Pd3AgCu3AuIn4 (P3m1)

This crystal was built from Ni3AgCu4In4 (P3m1; itself made from Cu2In by substitution) by replacing Ni by Pd, then replacing 25% of the Cu by Au in an ordered pattern.

Structure relaxed by r2SCAN in the program VASP. Relaxed separately: PBEsol (VASP) and the machine-learned potential SevenNet-0.

Computing times, on virtual CPUs of a shared Intel Xeon server
Method | k-points | One run
r2SCAN (VASP) | 9×9×3 | 3.6 min on 16 CPUs
PBEsol (VASP) | 9×9×3 | 3 min on 4 CPUs
SevenNet-0 | n/a | under 1 s on 1 CPU
One run is the wall time to compute the 12-atom cell from scratch, at fixed geometry with those k-points, plus any analysis of its bands, orbitals and charges, which differs between methods.

A machine-learned potential finds that this structure, once disturbed, distorts and gains at least 28 meV per atom. The density of states is a broadened average over interpolated bands, and can be 20% or more from the value at the Fermi level itself. The k-mesh alone can make changes of about 3% in the density of states, so its trend here is hardly resolved.

data_Pd3AgCu3AuIn4
_symmetry_space_group_name_H-M 'P3m1'
_symmetry_Int_Tables_number 156
_cell_length_a 4.464
_cell_length_b 4.464
_cell_length_c 11.568
_cell_angle_alpha 90
_cell_angle_beta 90
_cell_angle_gamma 120
loop_
_atom_site_label
_atom_site_fract_x
_atom_site_fract_y
_atom_site_fract_z
Pd1 0.6667 0.3333 0.3418
Pd2 0.3333 0.6667 0.495
Pd3 0.3333 0.6667 0.7644
Au1 0.3333 0.6667 0.0126
Cu1 0.3333 0.6667 0.2483
Cu2 0 0 0.1653
Cu3 0.6667 0.3333 0.8199
Ag1 0 0 0.6598
In1 0 0 0.3956
In2 0.6667 0.3333 0.1107
In3 0 0 0.901
In4 0.6667 0.3333 0.5857

Method | Formation energy (eV/atom) | Volume per atom (Å³) | Density of states within 0.4 eV of E_F (states/eV per atom)
r2SCAN | −0.214 | 16.63 | 0.31
PBEsol | −0.201 | 16.19 | 0.32
SevenNet-0 | −0.189 | 17.17 | n/a

It has no band gap in r2SCAN.

At 0 K, SevenNet-0 finds a vibration that is very soft or unstable.